Ti4Zn2ON (C2/m)

Ti4Zn2ON was derived from Ti2ZnN (Cmcm) by making a 2 + 2 superlattice of N and O (001) planes (on the ordered crystal's own axes).

How was it computed?
We optimised the atoms and lattice with plane-wave r2SCAN in VASP, keeping the symmetry. For comparison we relaxed it with PBEsol (VASP) and the machine-learned potential SevenNet-0.

Computing times, on virtual CPUs of a shared Intel Xeon server
Method | k-points | One run
r2SCAN (VASP) | 11×11×4 | 17 min on 16 CPUs
PBEsol (VASP) | 11×11×4 | 3.5 min on 16 CPUs
SevenNet-0 | n/a | under 1 s on 1 CPU
One run is the wall time to compute the 16-atom cell from scratch, at fixed geometry with those k-points, plus any analysis of its bands, orbitals and charges, which differs between methods.

The density of states is a broadened average over interpolated bands, and can be 20% or more from the value at the Fermi level itself.

Where are the atoms?
The crystal is monoclinic (C2/m). Its primitive cell in extended XYZ format, in Å:
16
Lattice="0.5422 -2.9347 0 -8.3043 -0.0168 0.0068 0.0069 0.0013 -8.2625" pbc="T T T"
O -4.799 -0.887 -5.173
O -2.956 -2.064 -3.083
N -4.816 -0.89 -1.03
N -2.939 -2.06 -7.226
Ti -6.019 -2.629 -5.119
Ti -5.977 -2.622 -1.053
Ti -1.779 -0.329 -7.202
Ti -1.736 -0.321 -3.137
Ti -3.033 -2.078 -5.173
Ti -3.124 -2.095 -1.011
Ti -4.631 -0.856 -7.245
Ti -4.722 -0.872 -3.082
Zn -0.356 -1.583 -5.167
Zn -0.396 -1.591 -1.032
Zn -7.359 -1.36 -7.224
Zn -7.4 -1.367 -3.088

What is known of its stability?
At 0 K, SevenNet-0 finds no imaginary vibration in a supercell of 64 atoms.

What does the calculation predict?
Method | Formation energy (eV/atom) | Volume per atom (Å³) | Bulk modulus (GPa) | Density of states within 0.4 eV of E_F (states/eV per atom)
r2SCAN | −1.341 | 12.59 | n/a | 0.58
PBEsol | −1.334 | 12.31 | n/a | 0.60
SevenNet-0 | −1.221 | 12.71 | 148 | n/a

It has no band gap in r2SCAN, and the states at the Fermi level are mainly Ti d.